Relaxed structures: Ir2Rh3Ag

A uniaxial stress strained Ir2Rh3Ag along [0001]. Positive strain is tensile. The atoms and the rest of the lattice relaxed, so that the only stress is the imposed one.

Ir2Rh3Ag (P3m1), relaxed in r2SCAN (VASP):
{"group": "P3m1", "cell": {"a": 2.732, "c": 13.48}, "sites": [["Ag", "1b", "1/3", "2/3", 0.7513], ["Ir", "1b", "1/3", "2/3", 0.0886], ["Ir", "1c", "2/3", "1/3", 0.5699], ["Rh", "1b", "1/3", "2/3", 0.4112], ["Rh", "1c", "2/3", "1/3", 0.2494], ["Rh", "1c", "2/3", "1/3", 0.9295]]}

Ir2Rh3Ag (P3m1), relaxed in SCAN+rVV10 (VASP):
{"group": "P3m1", "cell": {"a": 2.7, "c": 13.355}, "sites": [["Ag", "1b", "1/3", "2/3", 0.7512], ["Ir", "1b", "1/3", "2/3", 0.0882], ["Ir", "1c", "2/3", "1/3", 0.5702], ["Rh", "1b", "1/3", "2/3", 0.4125], ["Rh", "1c", "2/3", "1/3", 0.2488], ["Rh", "1c", "2/3", "1/3", 0.9291]]}

Ir2Rh3Ag (P3m1), -1.5% uniaxial strain along [0001], relaxed in r2SCAN (VASP):
{"group": "P3m1", "cell": {"a": 2.744, "c": 13.278}, "sites": [["Ag", "1b", "1/3", "2/3", 0.7513], ["Ir", "1b", "1/3", "2/3", 0.0883], ["Ir", "1c", "2/3", "1/3", 0.5706], ["Rh", "1b", "1/3", "2/3", 0.4114], ["Rh", "1c", "2/3", "1/3", 0.2495], ["Rh", "1c", "2/3", "1/3", 0.9289]]}

Ir2Rh3Ag (P3m1), -1.5% uniaxial strain along [0001], relaxed in PBEsol (VASP):
{"group": "P3m1", "cell": {"a": 2.726, "c": 13.169}, "sites": [["Ag", "1b", "1/3", "2/3", 0.7512], ["Ir", "1b", "1/3", "2/3", 0.0879], ["Ir", "1c", "2/3", "1/3", 0.5717], ["Rh", "1b", "1/3", "2/3", 0.4119], ["Rh", "1c", "2/3", "1/3", 0.2496], ["Rh", "1c", "2/3", "1/3", 0.9279]]}

Ir2Rh3Ag (P3m1), -1.5% uniaxial strain along [0001], relaxed in SCAN+rVV10 (VASP):
{"group": "P3m1", "cell": {"a": 2.712, "c": 13.155}, "sites": [["Ag", "1b", "1/3", "2/3", 0.7517], ["Ir", "1b", "1/3", "2/3", 0.0879], ["Ir", "1c", "2/3", "1/3", 0.5708], ["Rh", "1b", "1/3", "2/3", 0.4122], ["Rh", "1c", "2/3", "1/3", 0.2485], ["Rh", "1c", "2/3", "1/3", 0.9288]]}

Ir2Rh3Ag (P3m1), -0.75% uniaxial strain along [0001], relaxed in r2SCAN (VASP):
{"group": "P3m1", "cell": {"a": 2.738, "c": 13.379}, "sites": [["Ag", "1b", "1/3", "2/3", 0.7513], ["Ir", "1b", "1/3", "2/3", 0.0885], ["Ir", "1c", "2/3", "1/3", 0.5702], ["Rh", "1b", "1/3", "2/3", 0.4113], ["Rh", "1c", "2/3", "1/3", 0.2494], ["Rh", "1c", "2/3", "1/3", 0.9292]]}

Ir2Rh3Ag (P3m1), -0.75% uniaxial strain along [0001], relaxed in PBEsol (VASP):
{"group": "P3m1", "cell": {"a": 2.72, "c": 13.269}, "sites": [["Ag", "1b", "1/3", "2/3", 0.7511], ["Ir", "1b", "1/3", "2/3", 0.088], ["Ir", "1c", "2/3", "1/3", 0.5714], ["Rh", "1b", "1/3", "2/3", 0.4117], ["Rh", "1c", "2/3", "1/3", 0.2495], ["Rh", "1c", "2/3", "1/3", 0.9282]]}

Ir2Rh3Ag (P3m1), -0.75% uniaxial strain along [0001], relaxed in SCAN+rVV10 (VASP):
{"group": "P3m1", "cell": {"a": 2.706, "c": 13.255}, "sites": [["Ag", "1b", "1/3", "2/3", 0.7515], ["Ir", "1b", "1/3", "2/3", 0.088], ["Ir", "1c", "2/3", "1/3", 0.5705], ["Rh", "1b", "1/3", "2/3", 0.4123], ["Rh", "1c", "2/3", "1/3", 0.2486], ["Rh", "1c", "2/3", "1/3", 0.929]]}

Ir2Rh3Ag (P3m1), +0.75% uniaxial strain along [0001], relaxed in r2SCAN (VASP):
{"group": "P3m1", "cell": {"a": 2.727, "c": 13.581}, "sites": [["Ag", "1b", "1/3", "2/3", 0.7513], ["Ir", "1b", "1/3", "2/3", 0.0888], ["Ir", "1c", "2/3", "1/3", 0.5695], ["Rh", "1b", "1/3", "2/3", 0.4111], ["Rh", "1c", "2/3", "1/3", 0.2494], ["Rh", "1c", "2/3", "1/3", 0.9299]]}

Ir2Rh3Ag (P3m1), +0.75% uniaxial strain along [0001], relaxed in PBEsol (VASP):
{"group": "P3m1", "cell": {"a": 2.709, "c": 13.469}, "sites": [["Ag", "1b", "1/3", "2/3", 0.7511], ["Ir", "1b", "1/3", "2/3", 0.0884], ["Ir", "1c", "2/3", "1/3", 0.5706], ["Rh", "1b", "1/3", "2/3", 0.4115], ["Rh", "1c", "2/3", "1/3", 0.2495], ["Rh", "1c", "2/3", "1/3", 0.9289]]}

Ir2Rh3Ag (P3m1), +1.5% uniaxial strain along [0001], relaxed in r2SCAN (VASP):
{"group": "P3m1", "cell": {"a": 2.721, "c": 13.682}, "sites": [["Ag", "1b", "1/3", "2/3", 0.7513], ["Ir", "1b", "1/3", "2/3", 0.0891], ["Ir", "1c", "2/3", "1/3", 0.5691], ["Rh", "1b", "1/3", "2/3", 0.411], ["Rh", "1c", "2/3", "1/3", 0.2493], ["Rh", "1c", "2/3", "1/3", 0.9303]]}

Ir2Rh3Ag (P3m1), +1.5% uniaxial strain along [0001], relaxed in PBEsol (VASP):
{"group": "P3m1", "cell": {"a": 2.704, "c": 13.57}, "sites": [["Ag", "1b", "1/3", "2/3", 0.7511], ["Ir", "1b", "1/3", "2/3", 0.0887], ["Ir", "1c", "2/3", "1/3", 0.5702], ["Rh", "1b", "1/3", "2/3", 0.4114], ["Rh", "1c", "2/3", "1/3", 0.2494], ["Rh", "1c", "2/3", "1/3", 0.9292]]}

Ir2Rh3Ag (P3m1), +1.5% uniaxial strain along [0001], relaxed in SCAN+rVV10 (VASP):
{"group": "P3m1", "cell": {"a": 2.689, "c": 13.555}, "sites": [["Ag", "1b", "1/3", "2/3", 0.7507], ["Ir", "1b", "1/3", "2/3", 0.0887], ["Ir", "1c", "2/3", "1/3", 0.5694], ["Rh", "1b", "1/3", "2/3", 0.4126], ["Rh", "1c", "2/3", "1/3", 0.249], ["Rh", "1c", "2/3", "1/3", 0.9296]]}

Ir2Rh3Ag (P3m1), +1.5% uniaxial strain along [0001], other dimensions held, relaxed in r2SCAN (VASP):
{"group": "P3m1", "cell": {"a": 2.732, "c": 13.682}, "sites": [["Ag", "1b", "1/3", "2/3", 0.7513], ["Ir", "1b", "1/3", "2/3", 0.0892], ["Ir", "1c", "2/3", "1/3", 0.5686], ["Rh", "1b", "1/3", "2/3", 0.4109], ["Rh", "1c", "2/3", "1/3", 0.2493], ["Rh", "1c", "2/3", "1/3", 0.9307]]}

Ir2Rh3Ag (P3m1), +1.5% uniaxial strain along [0001], other dimensions held, relaxed in PBEsol (VASP):
{"group": "P3m1", "cell": {"a": 2.714, "c": 13.57}, "sites": [["Ag", "1b", "1/3", "2/3", 0.7511], ["Ir", "1b", "1/3", "2/3", 0.0888], ["Ir", "1c", "2/3", "1/3", 0.5698], ["Rh", "1b", "1/3", "2/3", 0.4113], ["Rh", "1c", "2/3", "1/3", 0.2494], ["Rh", "1c", "2/3", "1/3", 0.9296]]}

Ir2Rh3Ag (P3m1), +1.5% uniaxial strain along [0001], other dimensions held, relaxed in SCAN+rVV10 (VASP):
{"group": "P3m1", "cell": {"a": 2.699, "c": 13.555}, "sites": [["Ag", "1b", "1/3", "2/3", 0.7507], ["Ir", "1b", "1/3", "2/3", 0.0888], ["Ir", "1c", "2/3", "1/3", 0.569], ["Rh", "1b", "1/3", "2/3", 0.4124], ["Rh", "1c", "2/3", "1/3", 0.2489], ["Rh", "1c", "2/3", "1/3", 0.9301]]}
